Relaxed structures: Pb3CdSn2Te6

Biaxial strain was applied to Pb3CdSn2Te6 in the (100) plane. Positive strain is tensile. Indices refer to the conventional cell of the ordered crystal (Amm2). The atoms and the rest of the lattice relaxed, so that the only stress is the imposed one.

Pb3CdSn2Te6 (Amm2), -1% biaxial strain in the (100) plane, relaxed in PBE (Quantum ESPRESSO):
{"group": "Amm2", "cell": {"a": 6.462, "b": 6.392, "c": 19.072}, "sites": [["Cd", "2b", 0.5, 0, 0.6686], ["Pb", "2a", 0, 0, 0.4999], ["Pb", "2a", 0, 0, 0.8327], ["Pb", "2b", 0.5, 0, 0.3348], ["Sn", "2a", 0, 0, 0.1658], ["Sn", "2b", 0.5, 0, 0.0024], ["Te", "2a", 0, 0, 0.0006], ["Te", "2a", 0, 0, 0.3306], ["Te", "2a", 0, 0, 0.6658], ["Te", "2b", 0.5, 0, 0.1643], ["Te", "2b", 0.5, 0, 0.5077], ["Te", "2b", 0.5, 0, 0.8269]]}

Pb3CdSn2Te6 (Amm2), -2% biaxial strain in the (100) plane, relaxed in PBE (Quantum ESPRESSO):
{"group": "Amm2", "cell": {"a": 6.472, "b": 6.327, "c": 18.879}, "sites": [["Cd", "2b", 0.5, 0, 0.6684], ["Pb", "2a", 0, 0, 0.4997], ["Pb", "2a", 0, 0, 0.8328], ["Pb", "2b", 0.5, 0, 0.3347], ["Sn", "2a", 0, 0, 0.1658], ["Sn", "2b", 0.5, 0, 0.0017], ["Te", "2a", 0, 0, 0.0008], ["Te", "2a", 0, 0, 0.3307], ["Te", "2a", 0, 0, 0.666], ["Te", "2b", 0.5, 0, 0.1644], ["Te", "2b", 0.5, 0, 0.5078], ["Te", "2b", 0.5, 0, 0.8272]]}

Pb3CdSn2Te6 (Amm2), -3% biaxial strain in the (100) plane, relaxed in PBE (Quantum ESPRESSO):
{"group": "Amm2", "cell": {"a": 6.482, "b": 6.263, "c": 18.687}, "sites": [["Cd", "2b", 0.5, 0, 0.6683], ["Pb", "2a", 0, 0, 0.4997], ["Pb", "2a", 0, 0, 0.8329], ["Pb", "2b", 0.5, 0, 0.3347], ["Sn", "2a", 0, 0, 0.1659], ["Sn", "2b", 0.5, 0, 0.0011], ["Te", "2a", 0, 0, 0.0009], ["Te", "2a", 0, 0, 0.3307], ["Te", "2a", 0, 0, 0.6661], ["Te", "2b", 0.5, 0, 0.1645], ["Te", "2b", 0.5, 0, 0.5078], ["Te", "2b", 0.5, 0, 0.8275]]}

Pb3CdSn2Te6 (Amm2), -3% biaxial strain in the (100) plane, other dimensions held, relaxed in PBE (Quantum ESPRESSO):
{"group": "Amm2", "cell": {"a": 6.451, "b": 6.263, "c": 18.687}, "sites": [["Cd", "2b", 0.5, 0, 0.6684], ["Pb", "2a", 0, 0, 0.4996], ["Pb", "2a", 0, 0, 0.8329], ["Pb", "2b", 0.5, 0, 0.3347], ["Sn", "2a", 0, 0, 0.1658], ["Sn", "2b", 0.5, 0, 0.0011], ["Te", "2a", 0, 0, 0.0009], ["Te", "2a", 0, 0, 0.3307], ["Te", "2a", 0, 0, 0.666], ["Te", "2b", 0.5, 0, 0.1645], ["Te", "2b", 0.5, 0, 0.5078], ["Te", "2b", 0.5, 0, 0.8277]]}
